Relaxed structures: Cs3NaMo2O8

In Cs3NaMo2O8, a fraction x of the Mo atoms was replaced by W. Every composition used one cell of 14 atoms with 2 of these sites, and the atoms and the lattice relaxed.

Cs3NaMo2O8 (P-3m1), relaxed in HSE06:
{"group": "P-3m1", "cell": {"a": 6.407, "c": 8.289}, "sites": [["Cs", "1a", 0, 0, 0], ["Cs", "2d", "1/3", "2/3", 0.3258], ["Mo", "2d", "1/3", "2/3", 0.7631], ["Na", "1b", 0, 0, 0.5], ["O", "2d", "1/3", "2/3", 0.973], ["O", "6i", 0.184, 0.3681, 0.6894]]}

Cs3NaMo2O8 (P-3m1), relaxed in LC-ωPBE:
{"group": "P-3m1", "cell": {"a": 6.38, "c": 8.27}, "sites": [["Cs", "1a", 0, 0, 0], ["Cs", "2d", "1/3", "2/3", 0.3282], ["Mo", "2d", "1/3", "2/3", 0.7639], ["Na", "1b", 0, 0, 0.5], ["O", "2d", "1/3", "2/3", 0.9731], ["O", "6i", 0.1843, 0.3686, 0.6899]]}

Cs3NaMoWO8 (P3m1), relaxed in PBEsol:
{"group": "P3m1", "cell": {"a": 6.311, "c": 8.177}, "sites": [["Cs", "1a", 0, 0, 0.0016], ["Cs", "1b", "1/3", "2/3", 0.3314], ["Cs", "1c", "2/3", "1/3", 0.6663], ["Mo", "1c", "2/3", "1/3", 0.2321], ["Na", "1a", 0, 0, 0.5018], ["O", "1b", "1/3", "2/3", 0.984], ["O", "1c", "2/3", "1/3", 0.0174], ["O", "3d", 0.1797, 0.3595, 0.6912], ["O", "3d", 0.3616, 0.1808, 0.3081], ["W", "1b", "1/3", "2/3", 0.7675]]}

Cs3NaMoWO8 (P3m1), relaxed in LC-ωPBE:
{"group": "P3m1", "cell": {"a": 6.396, "c": 8.28}, "sites": [["Cs", "1a", 0, 0, 0.0021], ["Cs", "1b", "1/3", "2/3", 0.327], ["Cs", "1c", "2/3", "1/3", 0.6702], ["Mo", "1c", "2/3", "1/3", 0.2352], ["Na", "1a", 0, 0, 0.5028], ["O", "1b", "1/3", "2/3", 0.9757], ["O", "1c", "2/3", "1/3", 0.0261], ["O", "3d", 0.1832, 0.3665, 0.6895], ["O", "3d", 0.3694, 0.1847, 0.3093], ["W", "1b", "1/3", "2/3", 0.7642]]}

Cs3NaW2O8 (P-3m1), relaxed in PBEsol:
{"group": "P-3m1", "cell": {"a": 6.324, "c": 8.185}, "sites": [["Cs", "1a", 0, 0, 0], ["Cs", "2d", "1/3", "2/3", 0.3323], ["Na", "1b", 0, 0, 0.5], ["O", "2d", "1/3", "2/3", 0.9843], ["O", "6i", 0.1801, 0.3602, 0.6916], ["W", "2d", "1/3", "2/3", 0.7679]]}

Cs3NaW2O8 (P-3m1), relaxed in r2SCAN:
{"group": "P-3m1", "cell": {"a": 6.361, "c": 8.252}, "sites": [["Cs", "1a", 0, 0, 0], ["Cs", "2d", "1/3", "2/3", 0.3302], ["Na", "1b", 0, 0, 0.5], ["O", "2d", "1/3", "2/3", 0.9792], ["O", "6i", 0.1812, 0.3625, 0.6894], ["W", "2d", "1/3", "2/3", 0.765]]}

Cs3NaW2O8 (P-3m1), relaxed in LC-ωPBE:
{"group": "P-3m1", "cell": {"a": 6.411, "c": 8.288}, "sites": [["Cs", "1a", 0, 0, 0], ["Cs", "2d", "1/3", "2/3", 0.3285], ["Na", "1b", 0, 0, 0.5], ["O", "2d", "1/3", "2/3", 0.9765], ["O", "6i", 0.1836, 0.3673, 0.6903], ["W", "2d", "1/3", "2/3", 0.765]]}
